Relaxed structures: LiSr2AsO

In LiSr2AsO, every As atom was replaced by P or Bi. Each began in the structure of LiSr2AsO, and the atoms and the lattice relaxed within its symmetry.

LiSr2AsO (P4/mmm), relaxed in PBEsol (VASP):
{"group": "P4/mmm", "cell": {"a": 4.987, "c": 4.162}, "sites": [["As", "1c", 0.5, 0.5, 0], ["Li", "1a", 0, 0, 0], ["O", "1b", 0, 0, 0.5], ["Sr", "2e", 0, 0.5, 0.5]]}

LiSr2AsO (P4/mmm), relaxed in r2SCAN (VASP):
{"group": "P4/mmm", "cell": {"a": 5.026, "c": 4.199}, "sites": [["As", "1c", 0.5, 0.5, 0], ["Li", "1a", 0, 0, 0], ["O", "1b", 0, 0, 0.5], ["Sr", "2e", 0, 0.5, 0.5]]}

LiSr2AsO (P4/mmm), relaxed in SG4 (VASP):
{"group": "P4/mmm", "cell": {"a": 4.99, "c": 4.165}, "sites": [["As", "1c", 0.5, 0.5, 0], ["Li", "1a", 0, 0, 0], ["O", "1b", 0, 0, 0.5], ["Sr", "2e", 0, 0.5, 0.5]]}

LiSr2AsO (P4/mmm), relaxed in SCAN (VASP):
{"group": "P4/mmm", "cell": {"a": 5.02, "c": 4.195}, "sites": [["As", "1c", 0.5, 0.5, 0], ["Li", "1a", 0, 0, 0], ["O", "1b", 0, 0, 0.5], ["Sr", "2e", 0, 0.5, 0.5]]}

LiSr2AsO (P4/mmm), relaxed in PBEsol+D3(BJ) (SIESTA):
{"group": "P4/mmm", "cell": {"a": 4.93, "c": 4.109}, "sites": [["As", "1c", 0.5, 0.5, 0], ["Li", "1a", 0, 0, 0], ["O", "1b", 0, 0, 0.5], ["Sr", "2e", 0, 0.5, 0.5]]}

LiSr2PO (P4/mmm), unstable to distortion according to a learned potential, relaxed in PBEsol (VASP):
{"group": "P4/mmm", "cell": {"a": 4.952, "c": 4.07}, "sites": [["Li", "1a", 0, 0, 0], ["O", "1b", 0, 0, 0.5], ["P", "1c", 0.5, 0.5, 0], ["Sr", "2e", 0, 0.5, 0.5]]}

LiSr2PO (P4/mmm), unstable to distortion according to a learned potential, relaxed in r2SCAN (VASP):
{"group": "P4/mmm", "cell": {"a": 4.991, "c": 4.112}, "sites": [["Li", "1a", 0, 0, 0], ["O", "1b", 0, 0, 0.5], ["P", "1c", 0.5, 0.5, 0], ["Sr", "2e", 0, 0.5, 0.5]]}

LiSr2PO (P4/mmm), unstable to distortion according to a learned potential, relaxed in SG4 (VASP):
{"group": "P4/mmm", "cell": {"a": 4.953, "c": 4.07}, "sites": [["Li", "1a", 0, 0, 0], ["O", "1b", 0, 0, 0.5], ["P", "1c", 0.5, 0.5, 0], ["Sr", "2e", 0, 0.5, 0.5]]}

LiSr2PO (P4/mmm), unstable to distortion according to a learned potential, relaxed in SCAN (VASP):
{"group": "P4/mmm", "cell": {"a": 4.984, "c": 4.108}, "sites": [["Li", "1a", 0, 0, 0], ["O", "1b", 0, 0, 0.5], ["P", "1c", 0.5, 0.5, 0], ["Sr", "2e", 0, 0.5, 0.5]]}

LiSr2PO (P4/mmm), unstable to distortion according to a learned potential, relaxed in PBEsol+D3(BJ) (SIESTA):
{"group": "P4/mmm", "cell": {"a": 4.9, "c": 4.021}, "sites": [["Li", "1a", 0, 0, 0], ["O", "1b", 0, 0, 0.5], ["P", "1c", 0.5, 0.5, 0], ["Sr", "2e", 0, 0.5, 0.5]]}

LiSr2BiO (P4/mmm), unstable to distortion according to a learned potential, relaxed in PBEsol (VASP):
{"group": "P4/mmm", "cell": {"a": 5.084, "c": 4.524}, "sites": [["Bi", "1c", 0.5, 0.5, 0], ["Li", "1a", 0, 0, 0], ["O", "1b", 0, 0, 0.5], ["Sr", "2e", 0, 0.5, 0.5]]}

LiSr2BiO (P4/mmm), unstable to distortion according to a learned potential, relaxed in r2SCAN (VASP):
{"group": "P4/mmm", "cell": {"a": 5.131, "c": 4.564}, "sites": [["Bi", "1c", 0.5, 0.5, 0], ["Li", "1a", 0, 0, 0], ["O", "1b", 0, 0, 0.5], ["Sr", "2e", 0, 0.5, 0.5]]}

LiSr2BiO (P4/mmm), unstable to distortion according to a learned potential, relaxed in SG4 (VASP):
{"group": "P4/mmm", "cell": {"a": 5.088, "c": 4.536}, "sites": [["Bi", "1c", 0.5, 0.5, 0], ["Li", "1a", 0, 0, 0], ["O", "1b", 0, 0, 0.5], ["Sr", "2e", 0, 0.5, 0.5]]}

LiSr2BiO (P4/mmm), unstable to distortion according to a learned potential, relaxed in SCAN (VASP):
{"group": "P4/mmm", "cell": {"a": 5.124, "c": 4.558}, "sites": [["Bi", "1c", 0.5, 0.5, 0], ["Li", "1a", 0, 0, 0], ["O", "1b", 0, 0, 0.5], ["Sr", "2e", 0, 0.5, 0.5]]}

LiSr2BiO (P4/mmm), unstable to distortion according to a learned potential, relaxed in PBEsol+D3(BJ) (SIESTA):
{"group": "P4/mmm", "cell": {"a": 5.018, "c": 4.446}, "sites": [["Bi", "1c", 0.5, 0.5, 0], ["Li", "1a", 0, 0, 0], ["O", "1b", 0, 0, 0.5], ["Sr", "2e", 0, 0.5, 0.5]]}

LiSr2PO (P4/mmm), held on the lattice of LiSr2AsO, relaxed in HSE06 (VASP):
{"group": "P4/mmm", "cell": {"a": 5.021, "c": 4.19}, "sites": [["Li", "1a", 0, 0, 0], ["O", "1b", 0, 0, 0.5], ["P", "1c", 0.5, 0.5, 0], ["Sr", "2e", 0, 0.5, 0.5]]}

LiSr2PO (P4/mmm), held on the lattice of LiSr2AsO, relaxed in PBEsol (VASP):
{"group": "P4/mmm", "cell": {"a": 4.987, "c": 4.162}, "sites": [["Li", "1a", 0, 0, 0], ["O", "1b", 0, 0, 0.5], ["P", "1c", 0.5, 0.5, 0], ["Sr", "2e", 0, 0.5, 0.5]]}

LiSr2PO (P4/mmm), held on the lattice of LiSr2AsO, relaxed in r2SCAN (VASP):
{"group": "P4/mmm", "cell": {"a": 5.026, "c": 4.199}, "sites": [["Li", "1a", 0, 0, 0], ["O", "1b", 0, 0, 0.5], ["P", "1c", 0.5, 0.5, 0], ["Sr", "2e", 0, 0.5, 0.5]]}

LiSr2PO (P4/mmm), held on the lattice of LiSr2AsO, relaxed in SG4 (VASP):
{"group": "P4/mmm", "cell": {"a": 4.99, "c": 4.165}, "sites": [["Li", "1a", 0, 0, 0], ["O", "1b", 0, 0, 0.5], ["P", "1c", 0.5, 0.5, 0], ["Sr", "2e", 0, 0.5, 0.5]]}

LiSr2PO (P4/mmm), held on the lattice of LiSr2AsO, relaxed in SCAN (VASP):
{"group": "P4/mmm", "cell": {"a": 5.02, "c": 4.195}, "sites": [["Li", "1a", 0, 0, 0], ["O", "1b", 0, 0, 0.5], ["P", "1c", 0.5, 0.5, 0], ["Sr", "2e", 0, 0.5, 0.5]]}

LiSr2PO (P4/mmm), held on the lattice of LiSr2AsO, relaxed in PBEsol+D3(BJ) (SIESTA):
{"group": "P4/mmm", "cell": {"a": 4.93, "c": 4.109}, "sites": [["Li", "1a", 0, 0, 0], ["O", "1b", 0, 0, 0.5], ["P", "1c", 0.5, 0.5, 0], ["Sr", "2e", 0, 0.5, 0.5]]}
